Computed properties of CoPd2Ni3 (Amm2)

The starting structure is that of Ni (Fm-3m), with 1/6 of the Ni replaced by Co and 1/3 of the Ni replaced by Pd in one ordered arrangement.

How was it computed?
VASP relaxed the cell in PBE, with PBE PAW potentials (Co, Ni, Pd), a 450 eV cutoff, Gaussian smearing of 0.1 eV. That geometry also served for r2SCAN (VASP). A copy was also relaxed with the machine-learned potential MACE-MPA-0.

Computing times, on virtual CPUs of a shared server
Method | k-points | Work | Runs | Total CPU time
PBE (VASP) | 3×8×1 or 10×11×11 | 4 cells of 6 to 24 atoms, relaxed | 15 | 9.2 h
r2SCAN (VASP) | 3×8×1 or 10×11×11 | 4 cells of 6 to 24 atoms, fixed geometry | 4 | 39 h
MACE-MPA-0 | n/a | 4 cells of 6 to 24 atoms, relaxed, some with phonons and elastic constants | 68 | 0.7 min
This crystal was computed as one of a series. A total includes any relaxation, mostly from another method's geometry, and further runs for band edges, spin states, other properties or references, whose cells and meshes can differ.

Bulk CoPd2Ni3 was computed with parallel spins. At its relaxed geometry under PBE, one antiparallel start ends within 15 meV per magnetic atom, so the true order is left open.

What does the calculation predict?
Property | Method and value
Formation energy (eV/atom) | PBE gives 0.034, MACE-MPA-0 gives 0.031
Spin moment per atom (μB) | PBE gives 0.75, r2SCAN gives 0.83
Volume per atom (Å³) | PBE gives 12.49, MACE-MPA-0 gives 12.57
Bulk modulus (GPa) | MACE-MPA-0 gives 189

It has no band gap in PBE, and the states at the Fermi level are mainly Ni d and Co d.

What is known of its stability?
At 0 K, MACE-MPA-0 finds no imaginary vibration in a supercell of 48 atoms. In PBE it is unstable against its elements.

Where are the atoms?
The crystal is orthorhombic (Amm2). Its primitive cell in JSON:
{"lattice_angstrom": [[3.752, 0.0, 0.0], [0.0, 1.8738, 5.3315], [0.0, -1.8738, 5.3315]], "species": ["Co", "Ni", "Ni", "Ni", "Pd", "Pd"], "fractional": [[0.0, 0.9896, 0.9896], [0.5, 0.4912, 0.4912], [0.0, 0.3441, 0.3441], [0.5, 0.8428, 0.8428], [0.5, 0.1668, 0.1668], [0.0, 0.6655, 0.6655]]}